Relaxed structures: MnGa

In MnGa, one Ga atom in 13 (site 2 of 3) was replaced by Hg or Pb. All runs used one cell of 26 atoms, in which the atoms and the lattice relaxed.

Hg substituting for Ga (site 2 of 3) in MnGa (R-3m), 1 in 13, spin-polarized, relaxed in r2SCAN:
26
Lattice="6.3442 3.719 2.6322 -6.3442 3.719 2.6322 0 -7.527 2.7586" pbc="T T T"
Mn -1.415 -0.862 1.936
Mn 1.439 -0.85 1.927
Mn 0.021 1.554 1.951
Ga -4.156 2.404 2.029
Ga 4.127 2.476 2.021
Ga -0.017 -4.929 2.162
Mn -6.341 3.719 2.632
Hg -1.582 3.719 2.632
Ga 1.522 3.719 2.632
Ga 2.386 -3.258 2.711
Ga 3.971 -0.573 2.743
Mn 0.028 -2.653 3.459
Mn -2.295 1.233 3.508
Mn 2.275 1.31 3.459
Ga 0.017 -0.045 4.011
Mn -2.295 -1.322 4.515
Mn 2.275 -1.399 4.563
Mn 0.028 2.564 4.563
Ga 3.971 0.484 5.28
Ga 2.386 3.169 5.312
Ga -0.017 4.84 5.861
Ga 4.127 -2.565 6.002
Ga -4.156 -2.493 5.994
Mn 0.021 -1.643 6.072
Mn -1.415 0.773 6.087
Mn 1.439 0.761 6.096

Hg substituting for Ga (site 2 of 3) in MnGa (R-3m), 1 in 13, spin-polarized, relaxed in PBEsol (doubtful):
26
Lattice="6.2081 3.6227 2.543 -6.2081 3.6227 2.543 0 -7.2845 2.5978" pbc="T T T"
Mn -1.342 -0.803 1.891
Mn 1.373 -0.799 1.878
Mn 0.018 1.499 1.898
Ga -0.006 -4.725 2.013
Ga -4.032 2.315 1.961
Ga 4.033 2.383 1.958
Mn -6.184 3.623 2.543
Hg -1.521 3.623 2.543
Ga 1.385 3.623 2.543
Ga 2.374 -3.056 2.593
Ga 3.824 -0.627 2.597
Mn 2.182 1.261 3.246
Mn 0.025 -2.508 3.252
Mn -2.2 1.147 3.297
Ga 0.029 -0.02 3.842
Mn 2.182 -1.3 4.438
Mn -2.2 -1.186 4.386
Mn 0.025 2.469 4.432
Ga 3.824 0.588 5.087
Ga 2.374 3.016 5.091
Ga -4.032 -2.355 5.723
Ga 4.033 -2.422 5.725
Ga -0.006 4.686 5.671
Mn 0.018 -1.538 5.785
Mn -1.342 0.764 5.793
Mn 1.373 0.76 5.806

Pb substituting for Ga (site 2 of 3) in MnGa (R-3m), 1 in 13, spin-polarized, relaxed in r2SCAN:
26
Lattice="6.388 3.7239 2.6398 -6.388 3.7239 2.6398 0 -7.5285 2.753" pbc="T T T"
Mn -1.389 -0.844 1.943
Mn 1.448 -0.844 1.925
Mn 0.015 1.537 1.965
Ga -4.236 2.334 2.032
Ga 4.162 2.496 2.042
Ga -0.034 -4.923 2.159
Mn -6.377 3.724 2.64
Pb -1.61 3.724 2.64
Ga 1.499 3.724 2.64
Ga 2.437 -3.241 2.724
Ga 3.984 -0.647 2.812
Mn 0.048 -2.645 3.433
Mn 2.285 1.323 3.439
Mn -2.294 1.226 3.501
Ga 0.025 -0.04 4.016
Mn -2.294 -1.307 4.532
Mn 2.285 -1.404 4.593
Mn 0.048 2.565 4.6
Ga 3.984 0.566 5.221
Ga 2.437 3.16 5.309
Ga -0.034 4.843 5.874
Ga 4.162 -2.577 5.991
Ga -4.236 -2.414 6.001
Mn 0.015 -1.618 6.068
Mn -1.389 0.764 6.09
Mn 1.448 0.763 6.108

Pb substituting for Ga (site 2 of 3) in MnGa (R-3m), 1 in 13, spin-polarized, relaxed in PBEsol:
26
Lattice="6.2244 3.5895 2.5614 -6.2244 3.5895 2.5614 0 -7.197 2.5868" pbc="T T T"
Mn -1.34 -0.776 1.917
Mn 1.376 -0.775 1.925
Mn 0.045 1.492 1.923
Ga -0.006 -4.686 2.019
Ga -4.098 2.275 2.001
Ga 4.055 2.364 2.002
Ga 2.397 -2.994 2.597
Mn -6.208 3.59 2.561
Pb -1.456 3.59 2.561
Ga 1.442 3.59 2.561
Ga 3.808 -0.651 2.665
Mn 0.034 -2.438 3.166
Mn 2.155 1.226 3.199
Mn -2.205 1.148 3.268
Ga 0.006 -0.009 3.855
Mn -2.205 -1.166 4.442
Mn 2.155 -1.244 4.511
Mn 0.034 2.42 4.544
Ga 3.808 0.633 5.045
Ga 2.397 2.976 5.113
Ga 4.055 -2.382 5.708
Ga -4.098 -2.293 5.709
Ga -0.006 4.668 5.69
Mn 0.045 -1.51 5.787
Mn -1.34 0.758 5.793
Mn 1.376 0.757 5.784
